Cubic Nb4Mn4Ni4GaSi3 from first principles

Nb4Mn4Ni4GaSi3 was modelled from NbMnIrAl (F-43m) by replacing Ir by Ni, then replacing 25% of the Al by Ga in an ordered pattern, then replacing Al by Si.

Method
PBEsol: plane-wave DFT, gave the structure
HSE06: hybrid DFT, relaxed for itself
MACE-MPA-0: machine-learned potential, relaxed for itself

Computing times, on virtual CPUs of a shared AMD EPYC server
Method | k-points | One run
PBEsol | 5×5×5 | 57 s on 1 CPU
r2SCAN | 5×5×5 | 73 s on 1 CPU
HSE06 | 5×5×5 | 1.9 min on 16 CPUs
MACE-MPA-0 | n/a | under 1 s on 1 CPU
One run is the wall time to compute the 16-atom cell from scratch, at fixed geometry with those k-points, plus any analysis of its bands, orbitals and charges, which differs between methods.

A machine-learned potential finds that this structure, once disturbed, distorts and gains at least 29 meV per atom. PBEsol: This metal's shear constants change too much with the k-mesh or smearing to give. The formation energy's elemental references include antiferromagnetic fcc Mn. HSE06 tends to make a metal's bands too wide and its moments too large, so a GGA is often nearer to measurement. The spins were started parallel, and another order may lie lower.

Properties
Formation energy (eV/atom): PBEsol gives −0.301, MACE-MPA-0 gives −0.240
Spin moment per atom (μB): PBEsol gives 0.20, HSE06 gives 0.66
Volume per atom (Å³): PBEsol gives 12.55, MACE-MPA-0 gives 13.01
Bulk modulus (GPa): PBEsol gives 219, MACE-MPA-0 gives 170

It has no band gap in PBEsol, and the states at the Fermi level are mainly Ni d, Mn d and Nb d. It has none in HSE06 either. With 7×7×7 k-points in place of 5×5×5, PBEsol gives a spin moment per atom of 0.15 μB. The hybrid HISS in a DFT program has no result, as its electronic state failed the program's own checks.

Stability
At 0 K, PBEsol finds no imaginary vibration at the zone centre.

Structure
The crystal is cubic, P-43m (No. 215), with a = 5.855 Å. Its sites are Ga 1b (1/2, 1/2, 1/2); Si 3d (0, 0, 1/2); Mn 4e (0.245, 0.245, 0.755); Nb 1a (0, 0, 0), 3c (0, 1/2, 1/2); Ni 4e (0.250, 0.250, 0.250).